Relaxed structures: Hf3TiS8

One point defect at a time was put into Hf3TiS8: S vacancy (site 1 of 4); Hf vacancy (site 3 of 3); Ti interstitial. The perfect cell has 24 atoms. Its lattice was held, and the atoms relaxed.

Hf3TiS8 (P2/m), relaxed in r2SCAN+D3(BJ) (VASP):
{"group": "P2/m", "cell": {"a": 6.183, "b": 3.574, "c": 11.633, "beta": 90.03}, "sites": [["Hf", "1a", 0, 0, 0], ["Hf", "1c", 0, 0, 0.5], ["Hf", "1e", 0.5, 0.5, 0], ["S", "2m", 0.3335, 0, 0.1248], ["S", "2m", 0.3432, 0, 0.6185], ["S", "2n", 0.1665, 0.5, 0.8748], ["S", "2n", 0.1764, 0.5, 0.3787], ["Ti", "1h", 0.5, 0.5, 0.5]]}

A neutral S vacancy (site 1 of 4) in Hf3TiS8 (P2/m), 24-atom cell, spin-polarized, relaxed in r2SCAN+D3(BJ) (VASP):
23
Lattice="-6.1833 3.5737 0.0016 6.1833 3.5737 -0.0016 0.0034 3.5737 -11.6331" pbc="T T T"
Hf -3.094 5.36 -11.607
Hf 3.091 5.36 -11.63
S -1.022 5.36 -10.169
S 2.055 7.14 -10.168
S -4.128 7.155 -10.166
S -1.03 8.934 -10.179
S -2.065 3.581 -7.221
S -5.144 5.36 -7.233
S -2.065 7.14 -7.221
Ti 3.186 5.36 -5.862
Ti -3.124 5.36 -5.832
Hf -0.042 3.509 -5.74
Hf -0.042 7.212 -5.74
S 2.112 3.61 -4.501
S 2.112 7.111 -4.501
S -1.065 5.36 -4.425
S 5.123 5.36 -4.329
S 1.028 1.787 -1.457
S -2.073 3.568 -1.443
S 4.111 3.579 -1.445
S 1.033 5.36 -1.447
Hf -0.005 3.575 -0.001
Hf 6.178 3.573 -0.003

A neutral S vacancy (site 1 of 4) in Hf3TiS8 (P2/m), 24-atom cell, spin-polarized, relaxed in PBE+D3(BJ) (VASP):
23
Lattice="-6.1383 3.5486 0.0017 6.1383 3.5486 -0.0017 0.0036 3.5486 -11.3963" pbc="T T T"
Hf -3.073 5.323 -11.369
S -1.012 5.323 -9.909
S -4.099 7.107 -9.909
S 2.04 7.087 -9.911
S -1.024 8.872 -9.924
S -2.072 3.549 -7.111
S -5.096 5.323 -7.137
S -2.072 7.096 -7.111
Ti -3.102 5.323 -5.702
Ti 3.2 5.323 -5.72
Hf -0.042 3.485 -5.643
Hf -0.042 7.161 -5.643
S 2.098 3.599 -4.37
S 2.098 7.047 -4.37
S -1.058 5.323 -4.291
S 5.086 5.323 -4.195
S 1.019 1.774 -1.485
S -2.06 3.541 -1.471
S 4.079 3.556 -1.473
S 1.027 5.323 -1.473
Hf 3.065 1.774 -0.003
Hf 6.132 3.547 -0.008
Hf -0.006 3.55 -0.006

A neutral Hf vacancy (site 3 of 3) in Hf3TiS8 (P2/m), 24-atom cell, spin-polarized, relaxed in r2SCAN+D3(BJ) (VASP):
{"group": "C2/m", "cell": {"a": 12.367, "b": 7.147, "c": 13.171, "beta": 117.97}, "sites": [["Hf", "2a", 0, 0, 0], ["Hf", "4e", 0.25, 0.25, 0], ["Hf", "4h", 0, 0.2506, 0.5], ["S", "4i", 0.1035, 0, 0.8734], ["S", "4i", 0.1053, 0.5, 0.877], ["S", "4i", 0.1488, 0.5, 0.6227], ["S", "4i", 0.1491, 0, 0.6208], ["S", "8j", 0.1124, 0.2503, 0.3817], ["S", "8j", 0.1442, 0.2505, 0.1225], ["Ti", "4i", 0.2476, 0, 0.4989]]}

A neutral Hf vacancy (site 3 of 3) in Hf3TiS8 (P2/m), 24-atom cell, spin-polarized, relaxed in PBE+D3(BJ) (VASP) (doubtful):
{"group": "C2/m", "cell": {"a": 12.277, "b": 7.097, "c": 12.941, "beta": 118.28}, "sites": [["Hf", "2a", 0, 0, 0], ["Hf", "4e", 0.25, 0.25, 0], ["Hf", "4h", 0, 0.2504, 0.5], ["S", "4i", 0.1007, 0, 0.868], ["S", "4i", 0.105, 0.5, 0.8748], ["S", "4i", 0.1515, 0, 0.6252], ["S", "4i", 0.1517, 0.5, 0.6268], ["S", "8j", 0.1108, 0.2505, 0.3776], ["S", "8j", 0.145, 0.2504, 0.1243], ["Ti", "4i", 0.2493, 0, 0.4996]]}

A neutral Ti interstitial in Hf3TiS8 (P2/m), 24-atom cell, spin-polarized, relaxed in r2SCAN+D3(BJ) (VASP):
25
Lattice="-6.1833 3.5737 0.0016 6.1833 3.5737 -0.0016 0.0034 3.5737 -11.6331" pbc="T T T"
Hf 6.169 7.123 -11.573
Hf -0.014 7.19 -11.571
Hf 3.021 8.943 -11.569
Hf 3.055 5.37 -11.521
S -1.064 5.37 -10.182
S -4.164 7.145 -10.101
S 2.019 7.168 -10.103
S -1.053 8.943 -10.102
S -5.123 5.37 -7.154
S -2.135 3.581 -7.121
S 1.058 5.37 -7.079
S -2.135 7.158 -7.121
Hf -0.053 3.54 -5.771
Hf -0.053 7.199 -5.771
Ti -3.108 5.37 -5.695
Ti 3.142 5.37 -5.745
S 2.074 3.584 -4.278
S 5.093 5.37 -4.29
S 2.074 7.155 -4.278
S -1.078 5.37 -4.25
Ti -3.137 5.37 -2.944
S 1.002 1.796 -1.452
S -2.107 3.595 -1.444
S 4.077 3.57 -1.446
S 0.995 5.37 -1.43

A neutral Ti interstitial in Hf3TiS8 (P2/m), 24-atom cell, spin-polarized, relaxed in PBE+D3(BJ) (VASP) (doubtful):
25
Lattice="-6.1383 3.5486 0.0017 6.1383 3.5486 -0.0017 0.0036 3.5486 -11.3963" pbc="T T T"
Hf 3.034 5.332 -11.256
Hf -0.016 7.14 -11.303
Hf 6.123 7.073 -11.305
Hf 3 8.881 -11.307
S -1.054 5.332 -9.886
S -4.128 7.097 -9.815
S 2.01 7.116 -9.817
S -1.045 8.881 -9.813
S -5.077 5.332 -7.086
S -2.132 3.556 -7.047
S 1.061 5.332 -7.02
S -2.132 7.108 -7.047
Hf -0.046 3.518 -5.678
Ti 3.12 5.332 -5.656
Hf -0.046 7.146 -5.678
Ti -3.09 5.332 -5.624
S 2.056 3.571 -4.181
S -1.063 5.332 -4.153
S 5.042 5.332 -4.184
S 2.056 7.093 -4.181
Ti -3.114 5.332 -2.861
S 0.981 1.783 -1.446
S -2.084 3.56 -1.439
S 4.055 3.555 -1.44
S 0.986 5.332 -1.427
